Crystal record: Cu3Rh2Pt (P3m1)

Cu3Rh2Pt was modelled from Ru3Rh2Pt (P3m1; itself made from Rh by substitution) by replacing Ru by Cu.

How was it computed?
r2SCAN: meta-GGA DFT (our DFT code), gave the structure
HSE06: hybrid DFT (our DFT code), relaxed for itself

Computing times, on virtual CPUs of a shared AMD EPYC server
Method | k-points | One run
r2SCAN (our DFT code) | 16×16×3 | 80 s on 1 CPU
MS2 (VASP) | 16×16×3 | not given
mBEEF (VASP) | 16×16×3 | not given
HSE06 (our DFT code) | 13×13×3 | 92 s on 6 CPUs
One run is the wall time to compute the 6-atom cell from scratch, at fixed geometry with those k-points, plus any analysis of its bands, orbitals and charges, which differs between methods.

The plasma energy is the unscreened one, from the bands' slopes on the Fermi surface, which was sampled on a fine grid of its own, and not on the k-mesh. It is not the plasmon's energy, which is shifted by transitions between bands. Among metals that have been measured, Drude fits to optical data mostly come within 10% of such values for simple and noble metals. They are up to about 40% lower for transition metals and their compounds, and lower still for strongly correlated ones. The mean over directions is a root mean square. Spin-orbit coupling can matter with Pt: in tests on metals with 5d elements, it lowered the plasma energy by 5% typically and 17% at most. The resistivity is only the part that phonons cause in a perfect, ordered crystal, by the Boltzmann equation with harmonic phonons and no thermal expansion. In tests, half of 74 compounds measured 1.1 to 2 times r2SCAN's value, or 1.2 to 2.1 times PBEsol's, in part from their defects. A quarter measured more, carbides often several times as much, and a few about a third less than was computed. Spin-orbit coupling is left out, and can matter with Pt: in tests with Ta, W, Re, Ir and Pt, leaving it out put the resistivity 4 to 36% low. The mean over directions is the inverse of the mean conductivity, and is near a polycrystal's value. HSE06 tends to make a metal's bands too wide and its moments too large, so a GGA is often nearer to measurement.

Where are the atoms?
The crystal is trigonal, P3m1 (No. 156), with a = 2.670 Å, c = 12.721 Å. Its sites are Cu 1a (0, 0, 0.9914), 1a (0, 0, 0.5068), 1c (2/3, 1/3, 0.8369); Rh 1b (1/3, 2/3, 0.1559), 1b (1/3, 2/3, 0.6717); Pt 1c (2/3, 1/3, 0.3374).

What does the calculation predict?
Property | r2SCAN | HSE06
Formation energy (eV/atom) | 0.025 | 0.014
Volume per atom (Å³) | 13.09 | 13.20
Resistivity from phonons at 300 K (mean over directions), in μΩ cm | 17.7 | n/a
Drude plasma energy (mean over directions), in eV | 5.82 | n/a

It has no band gap in r2SCAN, and the states at the Fermi level are mainly Rh d. It has none in HSE06 either.

What is known of its stability?
At 0 K, r2SCAN finds no imaginary vibration in a supercell of 300 atoms. In r2SCAN it is unstable against its elements.